Relaxed structures: MgGeO2

Hydrostatic pressure was applied to MgGeO2. The atoms and the lattice relaxed at each pressure.

MgGeO2 (P4mm), at 1.5 GPa, relaxed in rev-vdW-DF2 (VASP):
{"group": "P4mm", "cell": {"a": 3.755, "c": 4.081}, "sites": [["Ge", "1b", 0.5, 0.5, 0.7965], ["Mg", "1a", 0, 0, 0.1643], ["O", "2c", 0, 0.5, 0.0196]]}

MgGeO2 (P4mm), at 3 GPa, relaxed in rev-vdW-DF2 (VASP):
{"group": "P4mm", "cell": {"a": 3.741, "c": 3.906}, "sites": [["Ge", "1b", 0.5, 0.5, 0.7872], ["Mg", "1a", 0, 0, 0.1759], ["O", "2c", 0, 0.5, 0.0184]]}

MgGeO2 (P4mm), at 6 GPa, relaxed in rev-vdW-DF2 (VASP):
{"group": "P4mm", "cell": {"a": 3.719, "c": 3.677}, "sites": [["Ge", "1b", 0.5, 0.5, 0.7739], ["Mg", "1a", 0, 0, 0.194], ["O", "2c", 0, 0.5, 0.016]]}
